Relaxed structures: Al7P2As5

In Al7P2As5, one As atom in 10 (site 3 of 3) was replaced by Si or Sb. All runs used one cell of 28 atoms, in which the atoms and the lattice relaxed.

Al7P2As5 (Imm2), relaxed in r2SCAN (our DFT code):
{"group": "Imm2", "cell": {"a": 3.974, "b": 27.831, "c": 5.617}, "sites": [["Al", "2a", 0, 0, 0.0036], ["Al", "4d", 0, 0.1458, 0.0048], ["Al", "4d", 0, 0.2834, 0.9899], ["Al", "4d", 0, 0.4274, 0.0039], ["As", "2b", 0, 0.5, 0.251], ["As", "4d", 0, 0.0728, 0.2504], ["As", "4d", 0, 0.3546, 0.2494], ["P", "4d", 0, 0.2156, 0.2493]]}

Al7P2As5 (started in Imm2), relaxed in PBEsol (GPAW) (doubtful: it relaxed to a cell whose proportions differ from the given one's by over 8%):
{"group": "Cm", "cell": {"a": 6.885, "b": 27.854, "c": 3.976, "beta": 125.27}, "sites": [["Al", "2a", 0.4959, 0.5, 0.9959], ["Al", "4b", 0.0111, 0.2832, 0.0111], ["Al", "4b", 0.4949, 0.354, 0.9949], ["Al", "4b", 0.4957, 0.0727, 0.9957], ["As", "2a", 0.249, 0, 0.749], ["As", "4b", 0.2497, 0.4271, 0.7496], ["As", "4b", 0.2507, 0.1457, 0.7507], ["P", "4b", 0.2505, 0.2842, 0.7505]]}

Al7P2As5 (Imm2), relaxed in PBEsol+SOC (our DFT code):
{"group": "Imm2", "cell": {"a": 3.97, "b": 27.807, "c": 5.612}, "sites": [["Al", "2a", 0, 0, 0.004], ["Al", "4d", 0, 0.146, 0.005], ["Al", "4d", 0, 0.2832, 0.9892], ["Al", "4d", 0, 0.4273, 0.0043], ["As", "2b", 0, 0.5, 0.251], ["As", "4d", 0, 0.0729, 0.2504], ["As", "4d", 0, 0.3544, 0.2493], ["P", "4d", 0, 0.2157, 0.2495]]}

Al7P2As5 (Imm2), relaxed in CAM-B3LYP (our DFT code):
{"group": "Imm2", "cell": {"a": 3.968, "b": 27.814, "c": 5.616}, "sites": [["Al", "2b", 0, 0.5, 0.9965], ["Al", "4d", 0, 0.0725, 0.9962], ["Al", "4d", 0, 0.2165, 0.0096], ["Al", "4d", 0, 0.3543, 0.9952], ["As", "2a", 0, 0, 0.749], ["As", "4d", 0, 0.1453, 0.7506], ["As", "4d", 0, 0.4273, 0.7495], ["P", "4d", 0, 0.2844, 0.7512]]}

Si substituting for As (site 3 of 3) in Al7P2As5 (Imm2), 1 in 10, relaxed in r2SCAN (our DFT code):
28
Lattice="-3.9335 0.0002 -5.6394 -3.9586 0.0005 5.657 -1.9678 13.9679 -2.8194" pbc="T T T"
Al -3.943 7.915 -5.608
As -5.91 4.057 -4.213
P -5.905 7.918 -4.218
As -5.901 11.956 -4.218
Al -5.951 9.888 -2.885
Al -5.917 2.027 -2.837
Al -1.964 6.053 -2.756
Al -5.926 6.045 -2.75
As -3.942 2.04 -1.398
P -7.887 5.994 -1.378
P -3.944 6.023 -1.398
As -3.943 9.905 -1.393
Si -7.871 9.909 -1.34
Al -3.956 0.01 -0.012
Al -7.896 4.062 -0.009
Al -3.951 4.08 -0.021
Al -7.904 11.944 -0.041
Al -3.945 11.946 -0.019
Al -3.947 7.907 0.067
As -5.915 0.033 1.437
As -1.973 0.003 1.414
As -5.92 4.072 1.436
P -5.919 7.93 1.434
As -5.918 11.945 1.432
Al -5.93 2.049 2.815
Al -5.898 9.888 2.775
As -3.952 2.025 4.252
Al -3.956 0.001 5.639

Si substituting for As (site 3 of 3) in Al7P2As5 (Imm2), 1 in 10, relaxed in PBEsol (GPAW) (doubtful: it relaxed to a cell whose proportions differ from the given one's by over 8%):
28
Lattice="-3.9284 0.0003 -5.6489 -3.9517 0.0003 5.6652 -1.9652 13.9857 -2.8245" pbc="T T T"
Al -3.936 7.924 -5.616
As -5.901 4.072 -4.216
P -5.895 7.926 -4.227
As -5.891 11.964 -4.224
Al -5.909 2.031 -2.851
Al -5.947 9.892 -2.887
Al -5.917 6.063 -2.75
Al -1.96 6.073 -2.757
As -3.937 2.047 -1.395
P -7.876 6.006 -1.38
P -3.938 6.037 -1.4
As -3.938 9.909 -1.4
Si -7.864 9.912 -1.345
Al -7.89 11.949 -0.051
Al -3.951 0.006 -0.018
Al -7.884 4.074 -0.015
Al -3.944 4.096 -0.026
Al -3.94 11.951 -0.022
Al -3.942 7.917 0.072
As -5.907 0.033 1.443
As -1.97 -0.001 1.419
As -5.911 4.089 1.441
P -5.914 7.938 1.433
As -5.915 11.954 1.433
Al -5.92 2.058 2.812
Al -5.878 9.893 2.781
Al -5.912 13.981 2.816
As -3.945 2.029 4.262

Si substituting for As (site 3 of 3) in Al7P2As5 (Imm2), 1 in 10, relaxed in PBEsol+SOC (our DFT code):
28
Lattice="-3.924 0.0001 -5.64 -3.945 0.0003 5.6547 -1.9626 13.9619 -2.8198" pbc="T T T"
Al -3.93 7.91 -5.607
As -5.894 4.063 -4.21
P -5.888 7.913 -4.221
As -5.883 11.944 -4.218
Al -5.939 9.877 -2.883
Al -5.9 2.027 -2.846
Al -1.957 6.062 -2.753
Al -5.909 6.051 -2.748
As -3.932 2.042 -1.394
P -7.865 5.994 -1.379
P -3.932 6.026 -1.399
As -3.933 9.894 -1.399
Si -7.855 9.896 -1.345
Al -7.877 11.931 -0.051
Al -3.945 0.006 -0.018
Al -7.872 4.065 -0.015
Al -3.938 4.087 -0.026
Al -3.934 11.931 -0.022
Al -3.936 7.904 0.07
As -5.898 0.034 1.44
As -1.967 -0.001 1.417
As -5.903 4.081 1.438
P -5.905 7.924 1.429
As -5.906 11.935 1.43
Al -5.91 2.054 2.807
Al -5.87 9.878 2.775
Al -5.902 13.957 2.812
As -3.939 2.025 4.255

Sb substituting for As (site 3 of 3) in Al7P2As5 (Imm2), 1 in 10, relaxed in r2SCAN (our DFT code):
28
Lattice="-3.9983 -0.0003 -5.6499 -3.9981 0.0003 5.6497 -1.9992 14.0029 -2.8241" pbc="T T T"
Al -3.998 12.125 -5.625
Al -3.998 7.794 -5.547
As -5.997 4.058 -4.23
P -5.998 7.914 -4.235
As -6.002 12.01 -4.241
Al -5.903 9.916 -2.939
Al -2.094 9.917 -2.939
Al -5.998 2.029 -2.838
Al -6.002 6.039 -2.755
Al -1.994 6.055 -2.753
As -3.999 2.05 -1.411
P -7.997 5.965 -1.409
P -3.998 6.029 -1.407
Sb -7.997 9.936 -1.404
As -3.998 9.928 -1.408
Al -7.992 0.01 -0.006
Al -4.002 0.025 -0.008
Al -7.996 4.043 -0.015
Al -3.999 4.084 -0.018
Al -3.998 7.923 0.048
Al -3.998 11.98 -0.032
As -1.999 0.007 1.407
As -5.997 0.084 1.403
As -5.997 4.088 1.417
P -5.997 7.922 1.414
As -5.993 12.004 1.408
Al -5.997 2.076 2.817
As -3.998 2.024 4.236

Sb substituting for As (site 3 of 3) in Al7P2As5 (Imm2), 1 in 10, relaxed in PBEsol (GPAW) (doubtful: it relaxed to a cell whose proportions differ from the given one's by over 8%):
28
Lattice="-3.9996 -0.0003 -5.6512 -3.999 0.0004 5.6508 -1.9998 14.0078 -2.8248" pbc="T T T"
Al -3.999 12.125 -5.631
Al -3.999 7.793 -5.545
As -5.999 4.067 -4.231
P -6.001 7.914 -4.237
As -6.005 12.009 -4.241
Al -5.907 9.913 -2.94
Al -2.093 9.914 -2.939
Al -5.999 2.032 -2.841
Al -6.004 6.048 -2.75
Al -1.995 6.065 -2.747
As -4 2.054 -1.411
P -7.999 5.969 -1.411
P -3.999 6.035 -1.409
Sb -7.999 9.933 -1.403
As -4 9.924 -1.407
Al -4.003 0.024 -0.011
Al -7.998 4.049 -0.016
Al -4 4.092 -0.019
Al -3.999 11.98 -0.034
Al -3.999 7.92 0.053
As -2 0.006 1.408
As -5.999 0.087 1.403
As -5.999 4.1 1.418
P -5.997 7.923 1.413
As -5.993 12.003 1.408
Al -5.998 2.083 2.816
As -3.999 2.025 4.237
Al -3.995 0.008 5.643

Sb substituting for As (site 3 of 3) in Al7P2As5 (Imm2), 1 in 10, relaxed in PBEsol+SOC (our DFT code):
28
Lattice="-3.9937 -0.0003 -5.643 -3.9931 0.0004 5.6426 -1.9969 13.9872 -2.8207" pbc="T T T"
Al -3.994 12.112 -5.621
Al -3.993 7.779 -5.536
As -5.99 4.059 -4.225
P -5.992 7.902 -4.231
As -5.996 11.993 -4.235
Al -5.895 9.9 -2.938
Al -2.092 9.901 -2.937
Al -5.99 2.029 -2.836
Al -5.995 6.037 -2.747
Al -1.992 6.055 -2.744
As -3.994 2.051 -1.409
P -7.987 5.958 -1.409
P -3.993 6.025 -1.406
Sb -7.988 9.919 -1.401
As -3.994 9.911 -1.405
Al -7.983 0.008 -0.008
Al -3.997 0.024 -0.01
Al -7.986 4.04 -0.016
Al -3.994 4.084 -0.019
Al -3.993 11.963 -0.034
Al -3.993 7.91 0.052
As -1.997 0.006 1.406
As -5.99 0.088 1.401
As -5.99 4.092 1.416
P -5.988 7.911 1.41
As -5.984 11.987 1.406
Al -5.989 2.08 2.812
As -3.993 2.021 4.231

Sb substituting for As (site 3 of 3) in Al7P2As5 (Imm2), 1 in 10, relaxed in HSE06 (our DFT code):
28
Lattice="-3.9994 -0.0003 -5.6506 -3.9995 0.0003 5.6506 -1.9997 14.0063 -2.8245" pbc="T T T"
Al -3.999 12.124 -5.628
Al -3.999 7.796 -5.546
As -5.999 4.063 -4.23
P -6 7.915 -4.235
As -6.004 12.01 -4.241
Al -5.906 9.915 -2.939
Al -2.093 9.916 -2.939
Al -5.999 2.031 -2.839
Al -6.004 6.044 -2.753
Al -1.995 6.06 -2.75
As -4 2.052 -1.411
P -7.999 5.97 -1.408
P -3.999 6.032 -1.407
Sb -7.999 9.935 -1.404
As -4 9.927 -1.409
Al -7.995 0.009 -0.007
Al -4.003 0.024 -0.009
Al -7.998 4.048 -0.016
Al -4 4.088 -0.019
Al -3.999 11.981 -0.033
Al -4 7.922 0.05
As -2 0.007 1.407
As -5.999 0.083 1.403
As -5.999 4.092 1.418
P -5.998 7.923 1.414
As -5.994 12.005 1.408
Al -5.999 2.077 2.816
As -3.999 2.026 4.237

Sb substituting for As (site 3 of 3) in Al7P2As5 (Imm2), 1 in 10, relaxed in CAM-B3LYP (our DFT code):
28
Lattice="-3.9922 -0.0003 -5.6495 -3.9922 0.0003 5.6495 -1.9961 13.9929 -2.824" pbc="T T T"
Al -3.992 7.8 -5.552
Al -3.992 12.108 -5.627
As -5.988 4.052 -4.229
P -5.987 7.913 -4.232
As -5.991 12.001 -4.241
Al -5.9 9.913 -2.934
Al -2.085 9.914 -2.933
Al -5.989 2.026 -2.838
Al -5.993 6.034 -2.759
Al -1.991 6.047 -2.757
As -3.992 2.046 -1.411
P -7.985 5.965 -1.404
P -3.992 6.023 -1.403
Sb -7.985 9.932 -1.405
As -3.992 9.925 -1.411
Al -7.98 0.011 -0.006
Al -3.996 0.024 -0.008
Al -7.984 4.04 -0.015
Al -3.993 4.077 -0.018
Al -3.992 7.92 0.045
Al -3.992 11.973 -0.031
As -1.996 0.007 1.407
As -5.988 0.077 1.405
As -5.988 4.078 1.418
P -5.989 7.92 1.417
As -5.986 11.996 1.407
Al -5.988 2.068 2.816
As -3.992 2.023 4.236
